Relaxed structures: ErAuSn

In ErAuSn, every Au atom was replaced by Cu, Ag or Hg. Each began in the structure of ErAuSn, and the atoms and the lattice relaxed within its symmetry.

ErCuSn (F-43m), spin-polarized, relaxed in PBEsol (VASP):
{"group": "F-43m", "cell": {"a": 6.396}, "sites": [["Cu", "4d", 0.25, 0.25, 0.75], ["Er", "4b", 0, 0, 0.5], ["Sn", "4a", 0, 0, 0]]}

ErCuSn (F-43m), held on the lattice of ErAuSn, spin-polarized, relaxed in PBEsol (VASP):
{"group": "F-43m", "cell": {"a": 6.658}, "sites": [["Cu", "4d", 0.25, 0.25, 0.75], ["Er", "4b", 0, 0, 0.5], ["Sn", "4a", 0, 0, 0]]}
